Relaxed structures: Ag2CoAl

In Ag2CoAl at 2.5 GPa, every Ag atom was replaced by Ni, Pd or Au. Each began in the structure of Ag2CoAl, and the atoms and the lattice relaxed at 2.5 GPa within its symmetry.

Ag2CoAl (P3m1), at 2.5 GPa, spin-polarized, relaxed in PBEsol (Quantum ESPRESSO):
{"group": "P3m1", "cell": {"a": 2.786, "c": 8.526}, "sites": [["Ag", "1a", 0, 0, 0.2365], ["Ag", "1b", "1/3", "2/3", 0.5176], ["Al", "1b", "1/3", "2/3", 0.9773], ["Co", "1a", 0, 0, 0.7686]]}

Ni2CoAl (P3m1), at 2.5 GPa, spin-polarized, relaxed in PBEsol (Quantum ESPRESSO):
{"group": "P3m1", "cell": {"a": 2.564, "c": 7.747}, "sites": [["Al", "1b", "1/3", "2/3", 0.0012], ["Co", "1a", 0, 0, 0.7478], ["Ni", "1a", 0, 0, 0.2485], ["Ni", "1b", "1/3", "2/3", 0.5025]]}

Pd2CoAl (P3m1), at 2.5 GPa, spin-polarized, relaxed in PBEsol (Quantum ESPRESSO):
{"group": "P3m1", "cell": {"a": 2.742, "c": 8.149}, "sites": [["Al", "1b", "1/3", "2/3", 0.99], ["Co", "1a", 0, 0, 0.7629], ["Pd", "1a", 0, 0, 0.2315], ["Pd", "1b", "1/3", "2/3", 0.5156]]}

Au2CoAl (P3m1), at 2.5 GPa, spin-polarized, relaxed in PBEsol (Quantum ESPRESSO):
{"group": "P3m1", "cell": {"a": 2.825, "c": 8.44}, "sites": [["Al", "1b", "1/3", "2/3", 0.9777], ["Au", "1a", 0, 0, 0.2298], ["Au", "1b", "1/3", "2/3", 0.5219], ["Co", "1a", 0, 0, 0.7706]]}
